SrRhGa6 (P4/mmm)

SrRhGa6 was modelled from SrRhAl6 (P4/mmm) by replacing Al by Ga.

r2SCAN: meta-GGA DFT (our DFT code), gave the structure
PBEsol: plane-wave DFT (our DFT code), relaxed for itself
PET-MAD-S 1.6: machine-learned potential, relaxed for itself

Computing times, on virtual CPUs of a shared AMD EPYC server
Method | k-points | One run
r2SCAN (our DFT code) | 9×9×5 | 63 s on 1 CPU
PBEsol (our DFT code) | 9×9×5 | 34 s on 1 CPU
r2SCAN+SOC (our DFT code) | 9×9×5 | 67 s on 2 CPUs
MS-PBEl (VASP) | 9×9×5 | not given
HSE06 (our DFT code) | 7×7×4 | 50 s on 4 CPUs
HSE12s (our DFT code) | 7×7×4 | 64 s on 4 CPUs
PET-MAD-S 1.6 | n/a | under 1 s on 1 CPU
One run is the wall time to compute the 8-atom cell from scratch, at fixed geometry with those k-points, plus any analysis of its bands, orbitals and charges, which differs between methods.

The resistivity is only the part that phonons cause in a perfect, ordered crystal, by the Boltzmann equation with harmonic phonons and no thermal expansion. In tests, half of 74 compounds measured 1.1 to 2 times r2SCAN's value, or 1.2 to 2.1 times PBEsol's, in part from their defects. A quarter measured more, carbides often several times as much, and a few about a third less than was computed. The mean over directions is the inverse of the mean conductivity, and is near a polycrystal's value.

Method | Formation energy (eV/atom) | Volume per atom (Å³) | Resistivity from phonons at 300 K (mean over directions), in μΩ cm | Bulk modulus (GPa)
r2SCAN | −0.500 | 19.12 | 21.2 | n/a
PBEsol | −0.471 | 18.81 | 20.2 | 77
PET-MAD-S 1.6 | −0.518 | 18.97 | n/a | 72

It has no band gap in r2SCAN, and the states at the Fermi level are mainly Ga p. It has none in HSE06 or HSE12s either.

At 0 K, r2SCAN finds no imaginary vibration in a supercell of 144 atoms, though PET-MAD-S 1.6 finds it unstable, with imaginary vibration in a supercell of 32 atoms (down to 27i cm⁻¹).

data_SrRhGa6
_symmetry_space_group_name_H-M 'P4/mmm'
_symmetry_Int_Tables_number 123
_cell_length_a 4.318
_cell_length_b 4.318
_cell_length_c 8.204
_cell_angle_alpha 90
_cell_angle_beta 90
_cell_angle_gamma 90
loop_
_atom_site_label
_atom_site_fract_x
_atom_site_fract_y
_atom_site_fract_z
Ga1 0.5 0.5 0.1508
Ga2 0 0.5 0.3356
Sr1 0 0 0
Rh1 0 0 0.5